AgZnN (P63/mmc)

The starting structure is that of LiZnSb (P6_3mc), with Li replaced by Ag and Sb replaced by N.

We optimised the atoms and lattice with plane-wave PBEsol in our DFT code, keeping the symmetry. For comparison we relaxed it with the machine-learned potential PET-OMat-S, r2SCAN (our DFT code) and PBE (VASP).

Computing times, on virtual CPUs of a shared Intel Xeon (Granite Rapids) server
Method | k-points | One run
PBEsol (our DFT code) | 14×14×5 | 55 s on 1 CPU
PBE (VASP) | 14×14×5 | not given
r2SCAN (our DFT code) | 14×14×5 | 1.7 min on 1 CPU
PET-OMat-S | n/a | under 1 s on 1 CPU
One run is the wall time to compute the 6-atom cell from scratch, at fixed geometry with those k-points, plus any analysis of its bands, orbitals and charges, which differs between methods.

A machine-learned potential finds that this structure, once disturbed, distorts and gains at least 221 meV per atom. The density of states is a broadened average over interpolated bands, and can be 20% or more from the value at the Fermi level itself.

The crystal is hexagonal (P63/mmc). Its primitive cell in POSCAR format:
AgZnN
1.0
3.3589 0 0
-1.6794 2.9089 0
0 0 8.0869
N Zn Ag
2 2 2
Direct
0.3333 0.6667 0.4437
0.6667 0.3333 0.9437
0.6667 0.3333 0.4437
0.3333 0.6667 0.9437
0 0 0.1937
0 0 0.6937

Property | Method and value
Formation energy (eV/atom) | PBEsol gives 0.505, PET-OMat-S gives 0.497, PBE gives 0.533
Volume per atom (Å³) | PBEsol gives 13.17, PET-OMat-S gives 14.02, r2SCAN gives 13.51, PBE gives 14.05
Density of states at E_F (states/eV per atom) | PBEsol gives 0.12, r2SCAN gives 0.10, PBE gives 0.14
Highest phonon at Γ (cm⁻¹) | PBEsol gives 433, PET-OMat-S gives 451

It has no band gap in PBEsol.

At 0 K, PBEsol finds no imaginary vibration at the zone centre, though PET-OMat-S finds a vibration that is very soft or unstable. In PBEsol it is unstable against its elements.